Relaxed structures: Ga2AlN3

In Ga2AlN3, one N atom in 12 (next to 3 Al and 1 Ga) was replaced by C or S. All runs used one cell of 24 atoms, in which the atoms and the lattice relaxed.

C substituting for N (next to 3 Al and 1 Ga) in Ga2AlN3 (P3m1), 1 in 12, spin-polarized, relaxed in PBE (VASP):
{"group": "P3m1", "cell": {"a": 6.383, "c": 7.849}, "sites": [["Al", "1c", "2/3", "1/3", 0.9991], ["Al", "3d", 0.1692, 0.3385, 0.0031], ["C", "1a", 0, 0, 0.9179], ["Ga", "1a", 0, 0, 0.6683], ["Ga", "1b", "1/3", "2/3", 0.336], ["Ga", "3d", 0.3344, 0.1672, 0.3295], ["Ga", "3d", 0.5005, 0.0009, 0.6697], ["N", "1b", "1/3", "2/3", 0.5862], ["N", "1c", "2/3", "1/3", 0.2407], ["N", "3d", 0.1681, 0.3362, 0.2457], ["N", "3d", 0.3359, 0.168, 0.5794], ["N", "3d", 0.5004, 0.0008, 0.9232]]}

S substituting for N (next to 3 Al and 1 Ga) in Ga2AlN3 (P3m1), 1 in 12, relaxed in PBE (VASP):
{"group": "P3m1", "cell": {"a": 6.494, "c": 7.932}, "sites": [["Al", "1c", "2/3", "1/3", 0.9956], ["Al", "3d", 0.1918, 0.3837, 0.0157], ["Ga", "1a", 0, 0, 0.6266], ["Ga", "1b", "1/3", "2/3", 0.3399], ["Ga", "3d", 0.3368, 0.1684, 0.3273], ["Ga", "3d", 0.5011, 0.0022, 0.6693], ["N", "1b", "1/3", "2/3", 0.5899], ["N", "1c", "2/3", "1/3", 0.2373], ["N", "3d", 0.1677, 0.3354, 0.2516], ["N", "3d", 0.3395, 0.1697, 0.5774], ["N", "3d", 0.5021, 0.0043, 0.9224], ["S", "1a", 0, 0, 0.92]]}
